Monoclinic In2Cu2Hf2SeS5 from first principles

In2Cu2Hf2SeS5 was built from InCuHfSe3 (P21/m) by replacing 83.3% of the Se by S in an ordered pattern.

Method
The geometry is from r2SCAN (VASP, 500 eV cutoff) under symmetry constraints. Single-point runs followed with the hybrid HSE06 (VASP). Values from PBEsol (VASP) follow a separate relaxation.

Computing times, on virtual CPUs of a shared AMD EPYC server
Method | k-points | One run
r2SCAN (VASP) | 3×7×3 | not given
r2SCAN (GPAW) | 3×7×3 | 13 min on 8 CPUs
PBEsol (VASP) | 3×7×3 | not given
HSE06 (VASP) | 2×4×2 | not given
One run is the wall time to compute the 12-atom cell from scratch, at fixed geometry with those k-points, plus any analysis of its bands, orbitals and charges, which differs between methods.

The formation energy's elemental references include the S8 molecule.

Properties
Method | Band gap (eV) | Formation energy (eV/atom) | Volume per atom (Å³) | Harmonic-mean hole mass (m_e)
r2SCAN | 0.84 | −1.067 | 22.41 | 0.46
HSE06 | 1.22 | n/a | n/a | n/a
PBEsol | 0.26 | −0.935 | 21.28 | n/a

In r2SCAN the gap is direct; the valence edge is mainly S p and In s; the conduction edge is mainly Hf d.

Stability
At 0 K, the machine-learned potential PET-OMat-S finds no imaginary vibration in a supercell of 24 atoms. Its r2SCAN energy of mixing from InCuHfSe3 and InCuHfS3 in the P21/m structure is +7 meV/atom.

Structure
The crystal is monoclinic (Pm). Its primitive cell in fractional coordinates:
a, b, c = 8.652, 3.72, 8.929 Å; α, β, γ = 90°, 110.69°, 90°
Cu 0.0848 0.75 0.0994
Cu 0.9242 0.25 0.897
S 0.1261 0.75 0.3671
S 0.8693 0.25 0.6257
S 0.5278 0.75 0.3526
S 0.7943 0.75 0.9604
S 0.218 0.25 0.0399
Se 0.4623 0.25 0.6657
In 0.2076 0.75 0.7539
In 0.7834 0.25 0.2391
Hf 0.6874 0.75 0.663
Hf 0.3147 0.25 0.3363